Relaxed structures: AuAg9In2

One point defect at a time was put into AuAg9In2: In-on-Ag antisite (site 2 of 4); Au-on-In antisite; In interstitial. The perfect cell has 24 atoms. Its lattice was held, and the atoms relaxed.

AuAg9In2 (P4/mmm), relaxed in r2SCAN (VASP):
{"group": "P4/mmm", "cell": {"a": 4.192, "c": 12.308}, "sites": [["Ag", "1d", 0.5, 0.5, 0.5], ["Ag", "2f", 0, 0.5, 0], ["Ag", "2h", 0.5, 0.5, 0.1684], ["Ag", "4i", 0, 0.5, 0.3379], ["Au", "1b", 0, 0, 0.5], ["In", "2g", 0, 0, 0.1708]]}

AuAg9In2 (P4/mmm), relaxed in vdW-DF (SIESTA):
{"group": "P4/mmm", "cell": {"a": 4.316, "c": 12.683}, "sites": [["Ag", "1d", 0.5, 0.5, 0.5], ["Ag", "2f", 0, 0.5, 0], ["Ag", "2h", 0.5, 0.5, 0.1691], ["Ag", "4i", 0, 0.5, 0.3399], ["Au", "1b", 0, 0, 0.5], ["In", "2g", 0, 0, 0.1717]]}

A neutral In-on-Ag antisite (site 2 of 4) in AuAg9In2 (P4/mmm), 24-atom cell, relaxed in r2SCAN (VASP):
{"group": "Fmmm", "cell": {"a": 8.384, "b": 8.384, "c": 24.617}, "sites": [["Ag", "4b", 0, 0, 0.5], ["Ag", "8d", 0.25, 0, 0.25], ["Ag", "8e", 0.25, 0.25, 0], ["Ag", "8i", 0, 0, 0.1689], ["Ag", "8i", 0, 0, 0.3295], ["Ag", "16j", 0.25, 0.25, 0.1693], ["Ag", "16n", 0.2482, 0, 0.0847], ["Au", "8c", 0, 0.25, 0.25], ["In", "4a", 0, 0, 0], ["In", "16m", 0, 0.2416, 0.4126]]}

A neutral In-on-Ag antisite (site 2 of 4) in AuAg9In2 (P4/mmm), 24-atom cell, relaxed in PBEsol (VASP):
{"group": "Fmmm", "cell": {"a": 8.282, "b": 8.282, "c": 24.317}, "sites": [["Ag", "4b", 0, 0, 0.5], ["Ag", "8d", 0.25, 0, 0.25], ["Ag", "8e", 0.25, 0.25, 0], ["Ag", "8i", 0, 0, 0.1689], ["Ag", "8i", 0, 0, 0.3294], ["Ag", "16j", 0.25, 0.25, 0.1693], ["Ag", "16n", 0.2475, 0, 0.0846], ["Au", "8c", 0, 0.25, 0.25], ["In", "4a", 0, 0, 0], ["In", "16m", 0, 0.241, 0.4123]]}

A neutral In-on-Ag antisite (site 2 of 4) in AuAg9In2 (P4/mmm), 24-atom cell, relaxed in vdW-DF (SIESTA):
{"group": "Fmmm", "cell": {"a": 8.632, "b": 8.632, "c": 25.366}, "sites": [["Ag", "4b", 0, 0, 0.5], ["Ag", "8d", 0.25, 0, 0.25], ["Ag", "8e", 0.25, 0.25, 0], ["Ag", "8i", 0, 0, 0.1697], ["Ag", "8i", 0, 0, 0.3283], ["Ag", "16j", 0.25, 0.25, 0.1706], ["Ag", "16n", 0.2496, 0, 0.0859], ["Au", "8c", 0, 0.25, 0.25], ["In", "4a", 0, 0, 0], ["In", "16m", 0, 0.2416, 0.412]]}

A neutral Au-on-In antisite in AuAg9In2 (P4/mmm), 24-atom cell, relaxed in r2SCAN (VASP):
{"group": "I4mm", "cell": {"a": 5.928, "c": 24.617}, "sites": [["Ag", "4b", 0, 0.5, 0.084], ["Ag", "4b", 0, 0.5, 0.2507], ["Ag", "4b", 0, 0.5, 0.4152], ["Ag", "8c", 0.2481, 0.2481, 0.4988], ["Ag", "8c", 0.2482, 0.2482, 0.332], ["Ag", "8c", 0.2499, 0.2499, 0.1692], ["Au", "2a", 0, 0, 0.2504], ["Au", "2a", 0, 0, 0.4151], ["Au", "2a", 0, 0, 0.751], ["In", "2a", 0, 0, 0.0841], ["In", "2a", 0, 0, 0.585], ["In", "2a", 0, 0, 0.9145]]}

A neutral Au-on-In antisite in AuAg9In2 (P4/mmm), 24-atom cell, relaxed in PBEsol (VASP):
{"group": "I4mm", "cell": {"a": 5.857, "c": 24.317}, "sites": [["Ag", "4b", 0, 0.5, 0.0839], ["Ag", "4b", 0, 0.5, 0.2507], ["Ag", "4b", 0, 0.5, 0.4153], ["Ag", "8c", 0.248, 0.248, 0.4988], ["Ag", "8c", 0.2481, 0.2481, 0.332], ["Ag", "8c", 0.2499, 0.2499, 0.1692], ["Au", "2a", 0, 0, 0.2504], ["Au", "2a", 0, 0, 0.415], ["Au", "2a", 0, 0, 0.7512], ["In", "2a", 0, 0, 0.0841], ["In", "2a", 0, 0, 0.5851], ["In", "2a", 0, 0, 0.9143]]}

A neutral Au-on-In antisite in AuAg9In2 (P4/mmm), 24-atom cell, relaxed in vdW-DF (SIESTA):
{"group": "I4mm", "cell": {"a": 6.104, "c": 25.366}, "sites": [["Ag", "4b", 0, 0.5, 0.0842], ["Ag", "4b", 0, 0.5, 0.251], ["Ag", "4b", 0, 0.5, 0.4146], ["Ag", "8c", 0.2466, 0.2466, 0.4982], ["Ag", "8c", 0.2471, 0.2471, 0.3316], ["Ag", "8c", 0.2499, 0.2499, 0.6702], ["Au", "2a", 0, 0, 0.25], ["Au", "2a", 0, 0, 0.4149], ["Au", "2a", 0, 0, 0.7517], ["In", "2a", 0, 0, 0.0838], ["In", "2a", 0, 0, 0.5854], ["In", "2a", 0, 0, 0.9143]]}
